Relaxed structures: NbVGe2Sb2

One point defect at a time was put into NbVGe2Sb2: Sb-on-V antisite; Nb vacancy; V-on-Nb antisite. The perfect cell has 24 atoms. Its lattice was held, and the atoms relaxed.

NbVGe2Sb2 (P4mm), relaxed in r2SCAN+D3(BJ):
{"group": "P4mm", "cell": {"a": 3.659, "c": 8.013}, "sites": [["Ge", "2c", 0, 0.5, 0.747], ["Nb", "1a", 0, 0, 0.9997], ["Sb", "1a", 0, 0, 0.3784], ["Sb", "1b", 0.5, 0.5, 0.1486], ["V", "1b", 0.5, 0.5, 0.5105]]}

A neutral Sb-on-V antisite in NbVGe2Sb2 (P4mm), 24-atom cell, relaxed in r2SCAN:
{"group": "I4mm", "cell": {"a": 7.366, "c": 16.117}, "sites": [["Ge", "8d", 0, 0.2485, 0.8761], ["Ge", "8d", 0, 0.2615, 0.3715], ["Nb", "8c", 0.2486, 0.2486, 0.2495], ["Sb", "2a", 0, 0, 0.1767], ["Sb", "2a", 0, 0, 0.5043], ["Sb", "2a", 0, 0, 0.6912], ["Sb", "4b", 0, 0.5, 0.1757], ["Sb", "8c", 0.2376, 0.2376, 0.0619], ["V", "2a", 0, 0, 0.9937], ["V", "4b", 0, 0.5, 0.4922]]}

A neutral Sb-on-V antisite in NbVGe2Sb2 (P4mm), 24-atom cell, relaxed in PBEsol:
{"group": "I4mm", "cell": {"a": 7.307, "c": 16.01}, "sites": [["Ge", "8d", 0, 0.2483, 0.8761], ["Ge", "8d", 0, 0.261, 0.3716], ["Nb", "8c", 0.2487, 0.2487, 0.2494], ["Sb", "2a", 0, 0, 0.1772], ["Sb", "2a", 0, 0, 0.5037], ["Sb", "2a", 0, 0, 0.6901], ["Sb", "4b", 0, 0.5, 0.1757], ["Sb", "8c", 0.2375, 0.2375, 0.0619], ["V", "2a", 0, 0, 0.9936], ["V", "4b", 0, 0.5, 0.4928]]}

A neutral Sb-on-V antisite in NbVGe2Sb2 (P4mm), 24-atom cell, relaxed in r2SCAN+D3(BJ):
{"group": "I4mm", "cell": {"a": 7.318, "c": 16.025}, "sites": [["Ge", "8d", 0, 0.2485, 0.8762], ["Ge", "8d", 0, 0.2612, 0.3717], ["Nb", "8c", 0.2487, 0.2487, 0.2494], ["Sb", "2a", 0, 0, 0.1765], ["Sb", "2a", 0, 0, 0.5041], ["Sb", "2a", 0, 0, 0.6907], ["Sb", "4b", 0, 0.5, 0.1753], ["Sb", "8c", 0.2378, 0.2378, 0.0619], ["V", "2a", 0, 0, 0.9938], ["V", "4b", 0, 0.5, 0.4926]]}

A neutral Nb vacancy in NbVGe2Sb2 (P4mm), 24-atom cell, relaxed in r2SCAN:
{"group": "I4mm", "cell": {"a": 7.366, "c": 16.117}, "sites": [["Ge", "8d", 0, 0.247, 0.1245], ["Ge", "8d", 0, 0.2503, 0.6264], ["Nb", "2a", 0, 0, 0.4997], ["Nb", "4b", 0, 0.5, 0.4999], ["Sb", "2a", 0, 0, 0.3156], ["Sb", "2a", 0, 0, 0.8062], ["Sb", "4b", 0, 0.5, 0.3096], ["Sb", "8c", 0.2465, 0.2465, 0.929], ["V", "8c", 0.2489, 0.2489, 0.2442]]}

A neutral Nb vacancy in NbVGe2Sb2 (P4mm), 24-atom cell, relaxed in PBEsol:
{"group": "I4mm", "cell": {"a": 7.307, "c": 16.01}, "sites": [["Ge", "8d", 0, 0.2471, 0.1241], ["Ge", "8d", 0, 0.2505, 0.6265], ["Nb", "2a", 0, 0, 0.4997], ["Nb", "4b", 0, 0.5, 0.4997], ["Sb", "2a", 0, 0, 0.3158], ["Sb", "2a", 0, 0, 0.8058], ["Sb", "4b", 0, 0.5, 0.3097], ["Sb", "8c", 0.2454, 0.2454, 0.9292], ["V", "8c", 0.2483, 0.2483, 0.2445]]}

A neutral Nb vacancy in NbVGe2Sb2 (P4mm), 24-atom cell, relaxed in r2SCAN+D3(BJ):
{"group": "I4mm", "cell": {"a": 7.318, "c": 16.025}, "sites": [["Ge", "8d", 0, 0.2467, 0.1244], ["Ge", "8d", 0, 0.2503, 0.6265], ["Nb", "2a", 0, 0, 0.4997], ["Nb", "4b", 0, 0.5, 0.4998], ["Sb", "2a", 0, 0, 0.3156], ["Sb", "2a", 0, 0, 0.8066], ["Sb", "4b", 0, 0.5, 0.3097], ["Sb", "8c", 0.2458, 0.2458, 0.9289], ["V", "8c", 0.2488, 0.2488, 0.2444]]}

A neutral V-on-Nb antisite in NbVGe2Sb2 (P4mm), 24-atom cell, relaxed in r2SCAN:
{"group": "I4mm", "cell": {"a": 7.366, "c": 16.117}, "sites": [["Ge", "8d", 0, 0.2473, 0.1245], ["Ge", "8d", 0, 0.2503, 0.6264], ["Nb", "2a", 0, 0, 0.5002], ["Nb", "4b", 0, 0.5, 0.0001], ["Sb", "2a", 0, 0, 0.3124], ["Sb", "2a", 0, 0, 0.8113], ["Sb", "4b", 0, 0.5, 0.3106], ["Sb", "8c", 0.2466, 0.2466, 0.9275], ["V", "2a", 0, 0, 0.0015], ["V", "8c", 0.2495, 0.2495, 0.2444]]}

A neutral V-on-Nb antisite in NbVGe2Sb2 (P4mm), 24-atom cell, relaxed in PBEsol:
{"group": "I4mm", "cell": {"a": 7.307, "c": 16.01}, "sites": [["Ge", "8d", 0, 0.2474, 0.1245], ["Ge", "8d", 0, 0.2504, 0.6265], ["Nb", "2a", 0, 0, 0.5001], ["Nb", "4b", 0, 0.5, 0.5], ["Sb", "2a", 0, 0, 0.3123], ["Sb", "2a", 0, 0, 0.8108], ["Sb", "4b", 0, 0.5, 0.3104], ["Sb", "8c", 0.2465, 0.2465, 0.9275], ["V", "2a", 0, 0, 0.0015], ["V", "8c", 0.2494, 0.2494, 0.2445]]}

A neutral V-on-Nb antisite in NbVGe2Sb2 (P4mm), 24-atom cell, relaxed in r2SCAN+D3(BJ):
{"group": "I4mm", "cell": {"a": 7.318, "c": 16.025}, "sites": [["Ge", "8d", 0, 0.2473, 0.1245], ["Ge", "8d", 0, 0.2503, 0.6265], ["Nb", "2a", 0, 0, 0.5001], ["Nb", "4b", 0, 0.5, 0], ["Sb", "2a", 0, 0, 0.3124], ["Sb", "2a", 0, 0, 0.8113], ["Sb", "4b", 0, 0.5, 0.3106], ["Sb", "8c", 0.2465, 0.2465, 0.9272], ["V", "2a", 0, 0, 0.0014], ["V", "8c", 0.2495, 0.2495, 0.2445]]}
